Relaxed structures: Zr2Ti2C3

Shear strain was applied to Zr2Ti2C3 between [001] and [010]. The strain is the decrease of the right angle between them, in hundredths of a radian. Indices refer to the conventional cell of the ordered crystal (C2/m). Only the atoms relaxed in the strained cells.

Zr2Ti2C3 (C2/m), relaxed in PBEsol (GPAW):
{"group": "C2/m", "cell": {"a": 10.742, "b": 3.228, "c": 5.431, "beta": 104.07}, "sites": [["C", "2a", 0, 0, 0], ["C", "4i", 0.2495, 0.5, 0.2617], ["Ti", "4i", 0.1426, 0, 0.3541], ["Zr", "4i", 0.1191, 0.5, 0.8643]]}

Zr2Ti2C3 (C2/m), +1.5% shear strain between [001] and [010], relaxed in r2SCAN (VASP):
{"group": "P-1", "cell": {"a": 3.258, "b": 5.481, "c": 5.664, "alpha": 103.5, "beta": 106.5, "gamma": 90.86}, "sites": [["C", "1a", 0, 0, 0], ["C", "2i", 0.2498, 0.7375, 0.5007], ["Ti", "2i", 0.1445, 0.353, 0.287], ["Zr", "2i", 0.3834, 0.1361, 0.7627]]}

Zr2Ti2C3 (C2/m), +1.5% shear strain between [001] and [010], relaxed in PBEsol (GPAW):
{"group": "P-1", "cell": {"a": 3.228, "b": 5.431, "c": 5.603, "alpha": 103.22, "beta": 106.53, "gamma": 90.86}, "sites": [["C", "1a", 0, 0, 0], ["C", "2i", 0.2498, 0.7383, 0.5011], ["Ti", "2i", 0.144, 0.3541, 0.2852], ["Zr", "2i", 0.3828, 0.1356, 0.7618]]}

Zr2Ti2C3 (C2/m), +3% shear strain between [001] and [010], relaxed in r2SCAN (VASP):
{"group": "P-1", "cell": {"a": 3.259, "b": 5.482, "c": 5.659, "alpha": 103.26, "beta": 106.31, "gamma": 91.72}, "sites": [["C", "1a", 0, 0, 0], ["C", "2i", 0.2494, 0.7375, 0.5008], ["Ti", "2i", 0.1455, 0.3531, 0.2869], ["Zr", "2i", 0.3855, 0.136, 0.7627]]}

Zr2Ti2C3 (C2/m), +3% shear strain between [001] and [010], relaxed in PBEsol (GPAW):
{"group": "P-1", "cell": {"a": 3.228, "b": 5.431, "c": 5.597, "alpha": 102.98, "beta": 106.34, "gamma": 91.72}, "sites": [["C", "1a", 0, 0, 0], ["C", "2i", 0.2491, 0.7382, 0.5012], ["Ti", "2i", 0.1454, 0.3541, 0.2852], ["Zr", "2i", 0.3847, 0.1356, 0.7618]]}

Zr2Ti2C3 (C2/m), +4.5% shear strain between [001] and [010], relaxed in r2SCAN (VASP):
{"group": "P-1", "cell": {"a": 3.259, "b": 5.482, "c": 5.653, "alpha": 103.02, "beta": 106.12, "gamma": 92.58}, "sites": [["C", "1a", 0, 0, 0], ["C", "2i", 0.2489, 0.7374, 0.501], ["Ti", "2i", 0.1466, 0.3532, 0.2868], ["Zr", "2i", 0.3877, 0.1359, 0.7627]]}

Zr2Ti2C3 (C2/m), +4.5% shear strain between [001] and [010], relaxed in PBEsol (GPAW):
{"group": "P-1", "cell": {"a": 3.229, "b": 5.432, "c": 5.592, "alpha": 102.74, "beta": 106.15, "gamma": 92.58}, "sites": [["C", "1a", 0, 0, 0], ["C", "2i", 0.2484, 0.7382, 0.5013], ["Ti", "2i", 0.1467, 0.3542, 0.2851], ["Zr", "2i", 0.3866, 0.1355, 0.7618]]}
